Relaxed structures from a DFT study of interstitial N in Ge (Fd-3m)

They can include metastable forms and reference structures, such as a clean host or a free molecule. Learned potentials proposed many of the starting structures, and made any amorphous part.

A periodic cell (Ge54N, charge -3), relaxed in r2SCAN:
55
Lattice="8.5147 -8.5147 0 8.5147 0 8.5147 0 -8.5147 8.5147" pbc="T T T"
Ge 7.816 -6.401 2.105
Ge 4.957 -3.542 2.107
Ge 2.27 -0.571 2.255
Ge 9.223 -10.647 3.447
Ge 6.383 -7.803 3.556
Ge 3.55 -4.972 3.556
Ge 7.825 -9.245 4.937
Ge 2.11 -3.529 4.938
Ge 4.965 -6.389 4.98
Ge 10.526 -6.388 4.955
Ge 7.833 -3.526 4.981
Ge 4.965 -0.829 4.952
Ge 9.265 -13.474 6.396
Ge 12.056 -10.676 6.391
Ge 6.394 -10.607 6.394
Ge 3.538 -7.817 6.398
Ge 9.192 -7.814 6.391
Ge 6.393 -4.961 6.396
Ge 10.745 -3.645 7.711
Ge 7.698 -0.605 7.705
Ge 7.798 -12.07 7.793
Ge 4.946 -9.259 7.82
Ge 10.649 -9.219 7.793
Ge 2.095 -6.411 7.821
Ge 7.839 -6.367 7.817
Ge 4.988 -3.515 7.816
Ge 13.478 -6.383 7.882
Ge 6.385 -13.485 9.248
Ge 12.055 -13.473 9.161
Ge 9.225 -10.645 9.233
Ge 6.395 -7.815 9.163
Ge 12.064 -7.805 9.247
Ge 9.22 -16.406 9.255
Ge 3.469 -10.647 9.259
Ge 14.984 -10.644 9.252
Ge 9.225 -4.886 9.252
Ge 4.969 -6.384 10.48
Ge 10.656 -12.075 10.648
Ge 7.794 -9.215 10.649
Ge 13.494 -9.234 10.619
Ge 10.632 -6.377 10.621
Ge 7.658 -3.695 10.772
Ge 9.179 -13.48 12.064
Ge 6.392 -10.694 12.066
Ge 12.056 -10.593 12.064
Ge 9.27 -7.812 12.068
Ge 12.321 -16.06 12.294
Ge 14.643 -13.74 12.3
N 13.481 -14.898 13.464
Ge 13.484 -11.939 13.468
Ge 10.613 -9.254 13.498
Ge 7.93 -6.379 13.471
Ge 14.671 -16.085 14.652
Ge 12.278 -13.693 14.667
Ge 9.218 -10.647 15

A periodic cell (Ge54N, charge -1), relaxed in r2SCAN:
55
Lattice="8.5147 -8.5147 0 8.5147 0 8.5147 0 -8.5147 8.5147" pbc="T T T"
Ge 4.809 -3.388 2.13
Ge 7.578 -6.169 2.201
Ge 2.066 -0.649 2.178
Ge 9.24 -10.677 3.591
Ge 6.436 -7.834 3.552
Ge 3.547 -4.958 3.562
Ge 5.024 -6.4 4.904
Ge 7.814 -3.613 4.889
Ge 7.822 -9.252 4.992
Ge 10.671 -6.396 4.987
Ge 2.111 -3.601 5.026
Ge 5.02 -0.686 5.023
Ge 3.667 -7.836 6.285
Ge 6.429 -10.69 6.42
Ge 12.087 -10.662 6.394
Ge 9.256 -7.831 6.406
Ge 6.408 -4.988 6.375
Ge 9.251 -13.562 6.486
Ge 2.301 -6.474 7.721
Ge 7.897 -0.885 7.705
Ge 4.996 -9.243 7.784
Ge 10.676 -9.249 7.824
Ge 7.825 -6.404 7.8
Ge 4.995 -3.57 7.803
Ge 10.66 -3.575 7.781
Ge 7.81 -12.127 7.863
Ge 13.554 -6.389 7.864
Ge 9.374 -16.478 8.958
N 8.063 -15.222 9.07
Ge 12.102 -13.527 9.216
Ge 9.243 -10.67 9.239
Ge 14.953 -10.676 9.216
Ge 3.435 -10.532 9.21
Ge 6.404 -7.822 9.23
Ge 12.099 -7.819 9.242
Ge 9.245 -4.982 9.23
Ge 6.214 -13.307 9.307
Ge 10.671 -12.108 10.63
Ge 7.823 -9.241 10.646
Ge 13.535 -9.248 10.633
Ge 10.664 -6.402 10.646
Ge 4.997 -6.406 10.659
Ge 7.828 -3.576 10.659
Ge 9.253 -13.533 12.05
Ge 12.115 -10.69 12.04
Ge 12.095 -16.331 12.103
Ge 14.945 -13.522 12.102
Ge 6.376 -10.637 12.075
Ge 9.256 -7.833 12.077
Ge 10.694 -9.275 13.449
Ge 13.514 -12.095 13.495
Ge 7.849 -6.427 13.519
Ge 9.252 -10.774 14.786
Ge 12.11 -13.525 14.936
Ge 14.986 -16.342 15

A periodic cell (Ge54N, charge -2, atomic moments summing to 0.6 μB), relaxed in r2SCAN:
55
Lattice="8.5147 -8.5147 0 8.5147 0 8.5147 0 -8.5147 8.5147" pbc="T T T"
Ge 7.82 -6.404 2.108
Ge 4.952 -3.536 2.107
Ge 2.261 -0.58 2.25
Ge 9.225 -10.643 3.443
Ge 3.546 -4.967 3.55
Ge 6.386 -7.806 3.55
Ge 7.827 -9.243 4.931
Ge 2.109 -3.527 4.931
Ge 4.965 -6.388 4.963
Ge 10.526 -6.384 4.96
Ge 7.808 -3.547 4.952
Ge 4.971 -0.829 4.959
Ge 9.262 -13.468 6.391
Ge 12.049 -10.677 6.389
Ge 6.401 -10.605 6.39
Ge 3.546 -7.808 6.39
Ge 9.192 -7.818 6.391
Ge 6.386 -4.966 6.388
Ge 10.696 -3.603 7.736
Ge 7.747 -0.66 7.736
Ge 7.799 -12.068 7.79
Ge 4.956 -9.244 7.807
Ge 10.647 -9.222 7.791
Ge 2.108 -6.399 7.808
Ge 7.82 -6.378 7.805
Ge 4.973 -3.533 7.805
Ge 13.479 -6.389 7.948
Ge 9.233 -16.383 9.239
Ge 12.057 -13.48 9.178
Ge 14.957 -10.658 9.239
Ge 3.489 -10.636 9.239
Ge 9.223 -10.645 9.228
Ge 6.387 -7.811 9.179
Ge 9.209 -4.909 9.238
Ge 6.4 -13.471 9.265
Ge 12.046 -7.821 9.266
Ge 4.969 -6.384 10.519
Ge 10.652 -12.073 10.64
Ge 7.793 -9.217 10.64
Ge 13.496 -9.239 10.623
Ge 10.626 -6.371 10.623
Ge 7.67 -3.681 10.77
Ge 9.188 -13.481 12.054
Ge 6.388 -10.683 12.053
Ge 12.056 -10.604 12.052
Ge 9.26 -7.811 12.053
Ge 12.305 -16.077 12.308
Ge 14.664 -13.718 12.309
Ge 13.481 -11.935 13.47
Ge 10.638 -9.228 13.468
Ge 7.931 -6.386 13.47
N 13.487 -14.895 13.555
Ge 14.679 -16.09 14.683
Ge 12.293 -13.701 14.684
Ge 9.222 -10.645 14.911

A periodic cell (Ge54N, charge -1), relaxed in r2SCAN:
55
Lattice="8.5147 -8.5147 0 8.5147 0 8.5147 0 -8.5147 8.5147" pbc="T T T"
Ge 7.821 -6.399 2.135
Ge 4.97 -3.547 2.111
Ge 2.141 -0.689 2.119
Ge 3.553 -5.009 3.492
Ge 9.264 -10.607 3.591
Ge 6.586 -7.848 3.684
Ge 4.996 -6.421 4.878
Ge 2.185 -3.548 4.938
Ge 4.985 -0.695 4.949
Ge 10.66 -6.37 4.973
Ge 7.814 -3.533 4.958
Ge 7.961 -9.2 5.114
Ge 6.36 -4.967 6.349
Ge 9.255 -13.46 6.371
Ge 6.424 -10.635 6.414
Ge 12.076 -10.62 6.383
Ge 3.582 -7.794 6.352
Ge 9.313 -7.76 6.5
Ge 13.5 -6.35 7.75
Ge 7.832 -12.07 7.817
Ge 4.983 -9.206 7.796
Ge 2.163 -6.375 7.771
Ge 7.804 -6.319 7.808
Ge 4.983 -3.521 7.785
Ge 10.626 -3.49 7.771
Ge 7.831 -0.657 7.751
Ge 10.714 -9.209 7.86
Ge 11.875 -7.495 9.14
Ge 9.249 -16.294 9.211
Ge 6.396 -13.492 9.227
Ge 12.079 -13.461 9.214
Ge 3.557 -10.626 9.218
Ge 9.249 -10.633 9.236
Ge 14.848 -10.509 9.183
Ge 6.402 -7.778 9.222
Ge 9.069 -4.744 9.226
Ge 7.82 -9.205 10.633
Ge 4.983 -6.357 10.637
Ge 10.465 -6.169 10.554
Ge 10.667 -12.059 10.651
Ge 7.704 -3.364 10.662
N 12.563 -7.824 10.774
Ge 13.654 -9.28 10.911
Ge 6.395 -10.637 12.046
Ge 9.272 -7.754 11.996
Ge 12.078 -16.297 12.062
Ge 9.232 -13.476 12.065
Ge 14.916 -13.444 12.067
Ge 12.125 -10.724 12.108
Ge 10.706 -9.189 13.387
Ge 7.849 -6.361 13.434
Ge 13.503 -12.089 13.539
Ge 9.258 -10.572 14.834
Ge 14.924 -16.271 14.855
Ge 12.07 -13.454 14.916

A periodic cell (Ge54N, charge -1), relaxed in r2SCAN:
55
Lattice="8.5147 -8.5147 0 8.5147 0 8.5147 0 -8.5147 8.5147" pbc="T T T"
N 9.091 -7.667 1.92
Ge 5.079 -3.655 2.039
Ge 1.978 -0.558 2.202
Ge 7.833 -6.414 2.358
Ge 9.189 -10.632 3.543
Ge 3.588 -4.966 3.513
Ge 6.323 -7.816 3.618
Ge 2.151 -3.523 4.882
Ge 4.942 -0.73 4.879
Ge 7.761 -9.248 4.988
Ge 4.948 -6.386 4.971
Ge 10.662 -6.346 4.989
Ge 7.809 -3.525 4.972
Ge 9.217 -13.43 6.282
Ge 3.574 -7.8 6.344
Ge 6.347 -10.652 6.43
Ge 12.062 -10.641 6.356
Ge 9.22 -7.804 6.368
Ge 6.383 -4.961 6.381
Ge 2.166 -6.309 7.625
Ge 7.735 -0.744 7.63
Ge 7.809 -12.09 7.783
Ge 4.892 -9.259 7.836
Ge 10.643 -9.226 7.777
Ge 7.803 -6.385 7.79
Ge 13.511 -6.396 7.78
Ge 4.96 -3.539 7.789
Ge 10.678 -3.477 7.836
Ge 1.032 -8.12 8.7
Ge 6.53 -13.628 9.24
Ge 12.035 -13.492 9.192
Ge 9.224 -10.652 9.206
Ge 14.915 -10.613 9.193
Ge 6.369 -7.815 9.196
Ge 12.071 -7.806 9.203
Ge 9.235 -4.952 9.195
Ge 3.535 -10.635 9.411
Ge 10.631 -12.073 10.629
Ge 7.796 -9.231 10.613
Ge 13.49 -9.214 10.629
Ge 4.951 -6.388 10.604
Ge 10.654 -6.376 10.611
Ge 7.808 -3.532 10.604
Ge 14.884 -13.464 12.015
Ge 6.389 -10.683 12.027
Ge 12.064 -10.646 12.042
Ge 9.229 -7.806 12.022
Ge 12.05 -16.282 12.058
Ge 9.233 -13.423 12.135
Ge 7.797 -6.376 13.409
Ge 13.478 -12.061 13.466
Ge 10.642 -9.22 13.45
Ge 14.854 -16.315 14.794
Ge 12.072 -13.447 14.944
Ge 9.226 -10.667 14.864

A periodic cell (Ge128N, charge -1), relaxed in r2SCAN:
129
Lattice="11.353 -11.353 0 11.353 0 11.353 0 -11.353 11.353" pbc="T T T"
Ge 7.643 -6.225 2.145
Ge 4.891 -3.474 2.115
Ge 2.089 -0.672 2.128
Ge 10.387 -8.977 2.22
Ge 12.05 -13.469 3.548
Ge 3.531 -4.946 3.541
Ge 9.207 -10.623 3.571
Ge 6.361 -7.777 3.554
Ge 10.628 -12.055 4.969
Ge 7.791 -9.215 4.963
Ge 13.474 -9.209 4.967
Ge 4.94 -6.371 4.971
Ge 10.633 -6.378 4.956
Ge 2.113 -3.539 4.97
Ge 7.79 -3.522 4.97
Ge 4.958 -0.695 4.969
Ge 12.06 -16.319 6.394
Ge 9.223 -13.482 6.384
Ge 14.894 -13.475 6.384
Ge 6.393 -10.635 6.351
Ge 12.061 -10.641 6.38
Ge 3.524 -7.784 6.391
Ge 9.213 -7.794 6.376
Ge 6.375 -4.956 6.38
Ge 5.004 -9.211 7.738
Ge 10.628 -3.592 7.73
Ge 10.632 -14.904 7.807
Ge 7.798 -12.055 7.789
Ge 13.478 -12.057 7.807
Ge 10.637 -9.218 7.792
Ge 16.322 -9.213 7.806
Ge 2.089 -6.401 7.839
Ge 7.797 -6.378 7.8
Ge 13.472 -6.379 7.788
Ge 4.961 -3.542 7.807
Ge 7.821 -0.67 7.837
Ge 3.638 -10.657 9.112
Ge 9.234 -16.33 9.234
Ge 14.889 -16.32 9.217
Ge 6.386 -13.479 9.211
Ge 12.058 -13.483 9.22
Ge 17.74 -13.47 9.217
Ge 9.218 -10.638 9.212
Ge 14.904 -10.639 9.221
Ge 6.377 -7.801 9.209
Ge 12.057 -7.799 9.212
Ge 9.22 -4.959 9.209
Ge 12.054 -19.196 9.286
Ge 2.269 -9.277 10.534
Ge 10.701 -0.857 10.521
Ge 7.797 -14.897 10.631
Ge 13.474 -14.904 10.646
Ge 4.967 -12.06 10.623
Ge 10.637 -12.06 10.636
Ge 16.325 -12.055 10.646
Ge 7.799 -9.22 10.633
Ge 13.479 -9.218 10.636
Ge 4.96 -6.385 10.639
Ge 10.639 -6.38 10.634
Ge 16.316 -6.379 10.631
Ge 13.479 -3.55 10.622
Ge 7.807 -3.538 10.639
Ge 10.612 -17.765 10.688
Ge 19.189 -9.192 10.688
Ge 12.209 -22.151 11.763
N 10.91 -20.911 11.959
Ge 14.898 -19.173 12.042
Ge 17.739 -16.317 12.047
Ge 6.28 -16.214 12.045
Ge 20.597 -13.476 12.04
Ge 3.493 -13.428 12.046
Ge 9.037 -18.967 12.13
Ge 12.048 -16.323 12.06
Ge 9.216 -13.48 12.055
Ge 14.897 -13.477 12.055
Ge 6.379 -10.639 12.053
Ge 12.057 -10.638 12.054
Ge 17.745 -10.627 12.06
Ge 9.217 -7.798 12.054
Ge 14.9 -7.797 12.055
Ge 12.059 -4.96 12.053
Ge 13.467 -17.759 13.467
Ge 10.633 -14.899 13.481
Ge 16.322 -14.901 13.471
Ge 7.798 -12.059 13.475
Ge 13.478 -12.059 13.477
Ge 19.182 -12.045 13.466
Ge 4.963 -9.221 13.479
Ge 10.638 -9.219 13.477
Ge 16.318 -9.214 13.481
Ge 7.8 -6.381 13.479
Ge 13.478 -6.379 13.475
Ge 10.64 -3.544 13.478
Ge 14.888 -21.986 14.9
Ge 17.739 -19.159 14.899
Ge 12.044 -19.146 14.914
Ge 9.195 -16.295 14.905
Ge 14.899 -16.334 14.872
Ge 20.578 -16.319 14.899
Ge 6.364 -13.466 14.893
Ge 12.055 -13.478 14.894
Ge 17.757 -13.478 14.871
Ge 9.218 -10.639 14.896
Ge 14.898 -10.637 14.895
Ge 12.059 -7.799 14.896
Ge 16.317 -17.737 16.314
Ge 13.485 -14.911 16.293
Ge 19.156 -14.898 16.314
Ge 10.638 -12.059 16.318
Ge 16.331 -12.066 16.294
Ge 7.805 -9.222 16.326
Ge 13.479 -9.219 16.318
Ge 10.641 -6.386 16.326
Ge 17.738 -21.994 17.746
Ge 14.9 -19.156 17.736
Ge 12.053 -16.333 17.696
Ge 17.741 -16.322 17.734
Ge 9.203 -13.458 17.742
Ge 14.909 -13.49 17.703
Ge 12.059 -10.639 17.735
Ge 20.582 -19.163 17.752
Ge 16.319 -14.9 19.145
Ge 13.496 -12.079 19.119
Ge 19.157 -17.739 19.164
Ge 10.649 -9.231 19.179
Ge 12.076 -13.583 20.455
Ge 20.617 -21.99 20.639
Ge 17.75 -19.169 20.588
Ge 14.899 -16.322 20.563

A periodic cell (Ge128N, charge -1), relaxed in r2SCAN:
129
Lattice="11.353 -11.353 0 11.353 0 11.353 0 -11.353 11.353" pbc="T T T"
Ge 10.647 -9.215 2.134
Ge 7.807 -6.375 2.136
Ge 4.96 -3.546 2.129
Ge 2.129 -0.705 2.128
Ge 12.055 -13.477 3.548
Ge 3.514 -4.976 3.521
Ge 9.229 -10.629 3.567
Ge 6.454 -7.781 3.639
Ge 10.65 -12.054 4.971
Ge 7.849 -9.203 5.021
Ge 13.482 -9.214 4.966
Ge 4.951 -6.361 4.963
Ge 10.641 -6.371 4.971
Ge 2.129 -3.542 4.958
Ge 7.8 -3.53 4.962
Ge 4.966 -0.696 4.965
Ge 12.063 -16.313 6.386
Ge 9.228 -13.473 6.397
Ge 14.892 -13.47 6.384
Ge 6.4 -10.635 6.41
Ge 12.063 -10.632 6.391
Ge 3.55 -7.798 6.39
Ge 9.245 -7.787 6.424
Ge 6.369 -4.945 6.383
Ge 13.469 -6.342 7.743
Ge 10.65 -14.894 7.808
Ge 7.817 -12.056 7.825
Ge 13.481 -12.048 7.806
Ge 4.97 -9.212 7.811
Ge 10.655 -9.214 7.813
Ge 16.317 -9.203 7.8
Ge 2.13 -6.378 7.803
Ge 7.788 -6.351 7.799
Ge 4.959 -3.522 7.808
Ge 10.62 -3.509 7.79
Ge 7.791 -0.684 7.806
Ge 11.841 -7.519 9.112
Ge 12.063 -19.147 9.23
Ge 9.226 -16.31 9.232
Ge 14.898 -16.307 9.228
Ge 6.386 -13.479 9.234
Ge 12.066 -13.473 9.231
Ge 17.672 -13.4 9.243
Ge 3.549 -10.635 9.231
Ge 9.239 -10.631 9.24
Ge 14.868 -10.59 9.223
Ge 6.387 -7.787 9.229
Ge 9.076 -4.803 9.21
Ge 10.645 -17.729 10.648
Ge 13.487 -14.888 10.649
Ge 4.966 -12.056 10.648
Ge 2.129 -9.214 10.645
Ge 7.808 -9.209 10.642
Ge 4.965 -6.37 10.644
Ge 10.464 -6.204 10.576
Ge 13.471 -3.553 10.64
Ge 10.641 -0.698 10.643
Ge 7.805 -14.897 10.654
Ge 10.657 -12.059 10.657
Ge 16.27 -11.992 10.657
Ge 19.16 -9.215 10.652
N 12.569 -7.905 10.71
Ge 16.314 -6.408 10.659
Ge 7.711 -3.438 10.658
Ge 13.656 -9.338 10.929
Ge 9.25 -7.772 12.021
Ge 12.049 -5.008 12.019
Ge 12.063 -21.988 12.068
Ge 9.227 -19.149 12.074
Ge 14.902 -19.147 12.067
Ge 6.376 -16.321 12.065
Ge 12.066 -16.309 12.07
Ge 17.74 -16.312 12.074
Ge 3.541 -13.483 12.061
Ge 9.226 -13.472 12.068
Ge 14.908 -13.476 12.081
Ge 20.588 -13.474 12.077
Ge 12.109 -10.748 12.144
Ge 6.389 -10.632 12.063
Ge 17.757 -10.639 12.092
Ge 15.07 -7.859 12.204
Ge 10.687 -9.205 13.423
Ge 13.491 -6.427 13.419
Ge 13.483 -17.729 13.484
Ge 10.648 -14.889 13.487
Ge 16.325 -14.897 13.488
Ge 19.174 -12.06 13.493
Ge 7.812 -12.045 13.481
Ge 4.97 -9.213 13.481
Ge 7.824 -6.388 13.469
Ge 10.67 -3.56 13.464
Ge 13.498 -12.123 13.56
Ge 16.452 -9.23 13.612
Ge 14.899 -21.985 14.901
Ge 12.062 -19.145 14.909
Ge 17.745 -19.139 14.898
Ge 9.225 -16.307 14.906
Ge 14.898 -16.308 14.912
Ge 20.584 -16.31 14.897
Ge 6.381 -13.467 14.895
Ge 12.06 -13.493 14.946
Ge 17.745 -13.476 14.915
Ge 9.245 -10.595 14.866
Ge 14.924 -10.648 14.932
Ge 12.074 -7.799 14.886
Ge 16.325 -17.729 16.317
Ge 13.478 -14.891 16.333
Ge 19.166 -14.897 16.325
Ge 16.332 -12.065 16.347
Ge 10.634 -12.028 16.307
Ge 7.813 -9.21 16.307
Ge 13.486 -9.214 16.315
Ge 10.652 -6.382 16.307
Ge 17.738 -21.971 17.735
Ge 14.901 -19.141 17.732
Ge 20.583 -19.146 17.739
Ge 12.053 -16.279 17.726
Ge 17.74 -16.312 17.75
Ge 9.213 -13.444 17.729
Ge 12.067 -10.632 17.741
Ge 14.906 -13.484 17.764
Ge 19.163 -17.733 19.159
Ge 16.314 -14.914 19.182
Ge 13.48 -12.054 19.162
Ge 10.646 -9.214 19.155
Ge 20.576 -21.981 20.583
Ge 17.744 -19.15 20.585
Ge 14.883 -16.343 20.589
Ge 12.058 -13.474 20.582

A periodic cell (Ge128N, charge -1), relaxed in r2SCAN:
129
Lattice="11.353 -11.353 0 11.353 0 11.353 0 -11.353 11.353" pbc="T T T"
N 11.903 -10.478 1.958
Ge 7.897 -6.477 2.134
Ge 5.035 -3.613 2.088
Ge 1.962 -0.542 2.225
Ge 10.645 -9.227 2.415
Ge 3.571 -4.955 3.546
Ge 12.028 -13.474 3.569
Ge 6.391 -7.81 3.564
Ge 9.128 -10.635 3.669
Ge 2.133 -3.529 4.943
Ge 4.948 -0.713 4.943
Ge 10.606 -12.069 4.997
Ge 7.745 -9.217 5.041
Ge 13.486 -9.187 5
Ge 4.967 -6.382 4.962
Ge 10.637 -6.325 5.041
Ge 7.801 -3.548 4.962
Ge 12.072 -16.301 6.361
Ge 9.213 -13.49 6.426
Ge 14.897 -13.478 6.39
Ge 6.376 -10.656 6.424
Ge 12.056 -10.639 6.388
Ge 3.555 -7.806 6.384
Ge 9.218 -7.799 6.415
Ge 6.385 -4.967 6.393
Ge 10.652 -14.912 7.811
Ge 7.786 -12.081 7.843
Ge 13.476 -12.057 7.805
Ge 4.981 -9.226 7.793
Ge 10.645 -9.226 7.818
Ge 16.331 -9.235 7.81
Ge 2.133 -6.358 7.767
Ge 7.799 -6.38 7.823
Ge 13.5 -6.367 7.844
Ge 10.646 -3.56 7.794
Ge 4.965 -3.545 7.808
Ge 7.777 -0.714 7.767
Ge 12.053 -19.105 9.17
Ge 9.229 -16.33 9.234
Ge 14.895 -16.318 9.228
Ge 12.064 -13.481 9.233
Ge 17.737 -13.476 9.228
Ge 3.599 -10.644 9.182
Ge 9.215 -10.64 9.239
Ge 14.9 -10.646 9.233
Ge 6.379 -7.807 9.238
Ge 12.059 -7.797 9.24
Ge 9.225 -4.959 9.238
Ge 6.357 -13.484 9.278
Ge 2.189 -9.155 10.483
Ge 10.576 -0.765 10.488
Ge 10.64 -12.063 10.648
Ge 13.482 -9.222 10.648
Ge 10.644 -17.754 10.655
Ge 7.805 -14.922 10.654
Ge 13.479 -14.901 10.65
Ge 4.904 -12.094 10.694
Ge 16.32 -12.06 10.65
Ge 7.796 -9.225 10.66
Ge 19.173 -9.227 10.654
Ge 4.948 -6.392 10.652
Ge 10.643 -6.377 10.659
Ge 16.342 -6.389 10.652
Ge 7.811 -3.529 10.652
Ge 13.512 -3.486 10.694
Ge 1.005 -10.933 11.575
Ge 9.338 -19.273 12.101
Ge 14.877 -19.174 12.068
Ge 6.466 -16.404 12.096
Ge 12.061 -16.325 12.072
Ge 17.735 -16.317 12.057
Ge 9.217 -13.484 12.069
Ge 14.904 -13.486 12.072
Ge 20.592 -13.457 12.069
Ge 6.37 -10.66 12.062
Ge 12.06 -10.642 12.07
Ge 17.742 -10.642 12.072
Ge 9.218 -7.8 12.076
Ge 14.902 -7.799 12.068
Ge 12.078 -4.952 12.062
Ge 3.519 -13.457 12.247
Ge 13.464 -17.749 13.495
Ge 10.638 -14.904 13.482
Ge 16.323 -14.904 13.488
Ge 7.796 -12.067 13.489
Ge 13.482 -12.064 13.482
Ge 19.166 -12.045 13.495
Ge 4.963 -9.228 13.478
Ge 10.641 -9.222 13.488
Ge 16.323 -9.219 13.482
Ge 7.797 -6.377 13.486
Ge 13.487 -6.376 13.488
Ge 10.647 -3.544 13.478
Ge 14.892 -21.959 14.924
Ge 17.726 -19.153 14.901
Ge 9.229 -16.326 14.916
Ge 14.896 -16.326 14.902
Ge 20.572 -16.308 14.9
Ge 6.374 -13.505 14.899
Ge 12.06 -13.486 14.903
Ge 17.744 -13.479 14.903
Ge 9.217 -10.644 14.906
Ge 14.904 -10.643 14.903
Ge 12.063 -7.799 14.906
Ge 12.053 -19.064 15.023
Ge 16.314 -17.736 16.329
Ge 13.479 -14.905 16.323
Ge 19.156 -14.895 16.329
Ge 10.642 -12.064 16.317
Ge 16.324 -12.06 16.323
Ge 7.797 -9.218 16.314
Ge 13.483 -9.223 16.317
Ge 10.638 -6.377 16.313
Ge 17.72 -22.007 17.713
Ge 20.574 -19.154 17.736
Ge 9.223 -13.49 17.736
Ge 14.904 -13.486 17.741
Ge 12.064 -10.645 17.737
Ge 14.909 -19.147 17.78
Ge 12.074 -16.31 17.778
Ge 17.733 -16.314 17.75
Ge 10.64 -9.22 19.143
Ge 19.157 -17.738 19.158
Ge 16.317 -14.898 19.175
Ge 13.484 -12.065 19.153
Ge 20.524 -21.988 20.522
Ge 12.063 -13.531 20.539
Ge 17.749 -19.165 20.585
Ge 14.903 -16.291 20.631

A periodic cell (Ge54N, charge -1), relaxed in r2SCAN:
55
Lattice="8.5147 -8.5147 0 8.5147 0 8.5147 0 -8.5147 8.5147" pbc="T T T"
Ge 5.005 -3.579 2.141
Ge 2.373 -0.648 2.104
Ge 7.775 -6.468 2.184
N 8.129 -10.353 3.48
Ge 6.122 -7.751 3.503
Ge 3.574 -4.992 3.56
Ge 9.898 -10.136 4.067
Ge 7.273 -9.381 4.824
Ge 10.63 -6.469 4.917
Ge 4.924 -6.338 5.042
Ge 2.222 -3.648 5.022
Ge 7.789 -3.557 4.995
Ge 4.982 -0.704 4.958
Ge 9.32 -8.333 5.878
Ge 9.242 -13.518 6.432
Ge 12.161 -10.726 6.41
Ge 3.536 -7.825 6.436
Ge 6.242 -10.779 6.489
Ge 6.468 -5.022 6.474
Ge 10.599 -9.353 7.703
Ge 8.094 -6.39 7.743
Ge 7.788 -12.127 7.831
Ge 13.416 -6.431 7.833
Ge 5.031 -3.586 7.83
Ge 5.014 -9.19 7.855
Ge 2.109 -6.436 7.875
Ge 10.611 -3.539 7.902
Ge 7.773 -0.731 7.872
Ge 12.074 -13.482 9.24
Ge 3.639 -10.654 9.219
Ge 9.204 -10.679 9.238
Ge 11.844 -7.792 9.163
Ge 6.522 -7.718 9.172
Ge 9.241 -16.396 9.319
Ge 6.378 -13.562 9.25
Ge 14.775 -10.604 9.274
Ge 9.105 -4.767 9.434
Ge 7.814 -9.217 10.637
Ge 13.255 -9.2 10.588
Ge 5.111 -6.301 10.588
Ge 10.604 -12.109 10.659
Ge 10.559 -6.315 10.675
Ge 7.65 -3.266 10.873
Ge 12.237 -16.196 12.001
Ge 9.184 -13.518 12.097
Ge 11.985 -10.672 12.11
Ge 6.404 -10.642 12.071
Ge 9.211 -7.805 12.103
Ge 14.897 -13.441 12.153
Ge 13.335 -12.157 13.545
Ge 10.606 -9.234 13.536
Ge 7.788 -6.393 13.524
Ge 14.885 -16.336 14.951
Ge 11.913 -13.57 14.983
Ge 9.197 -10.659 14.967

A periodic cell (Ge54N, charge -1), relaxed in HSE06:
55
Lattice="8.5147 -8.5147 0 8.5147 0 8.5147 0 -8.5147 8.5147" pbc="T T T"
Ge 4.814 -3.388 2.118
Ge 7.585 -6.181 2.223
Ge 2.072 -0.656 2.159
Ge 9.236 -10.669 3.583
Ge 6.419 -7.828 3.57
Ge 3.549 -4.945 3.563
Ge 5.017 -6.387 4.913
Ge 7.805 -3.606 4.895
Ge 7.817 -9.25 4.99
Ge 10.669 -6.394 4.985
Ge 2.108 -3.59 5.021
Ge 5.01 -0.681 5.019
Ge 3.664 -7.834 6.288
Ge 6.428 -10.697 6.418
Ge 12.084 -10.659 6.394
Ge 9.258 -7.835 6.403
Ge 6.413 -4.99 6.385
Ge 9.25 -13.56 6.472
Ge 2.291 -6.474 7.715
Ge 7.9 -0.871 7.7
Ge 5.002 -9.242 7.778
Ge 10.674 -9.249 7.828
Ge 7.833 -6.411 7.802
Ge 4.996 -3.565 7.8
Ge 10.662 -3.582 7.775
Ge 7.809 -12.132 7.86
Ge 13.555 -6.389 7.862
Ge 9.364 -16.465 8.965
N 8.08 -15.243 9.145
Ge 12.101 -13.529 9.208
Ge 9.244 -10.68 9.24
Ge 14.957 -10.668 9.21
Ge 3.438 -10.536 9.194
Ge 6.411 -7.831 9.233
Ge 12.102 -7.821 9.244
Ge 9.253 -4.989 9.234
Ge 6.231 -13.326 9.315
Ge 10.673 -12.114 10.63
Ge 7.827 -9.251 10.65
Ge 13.538 -9.246 10.635
Ge 4.997 -6.41 10.649
Ge 7.831 -3.574 10.649
Ge 10.673 -6.404 10.652
Ge 12.111 -10.686 12.039
Ge 12.087 -16.33 12.094
Ge 9.248 -13.522 12.063
Ge 14.941 -13.518 12.087
Ge 6.365 -10.636 12.078
Ge 9.255 -7.834 12.077
Ge 13.513 -12.094 13.485
Ge 10.691 -9.273 13.454
Ge 7.844 -6.42 13.507
Ge 9.251 -10.773 14.791
Ge 12.117 -13.526 14.933
Ge 14.984 -16.339 14.988
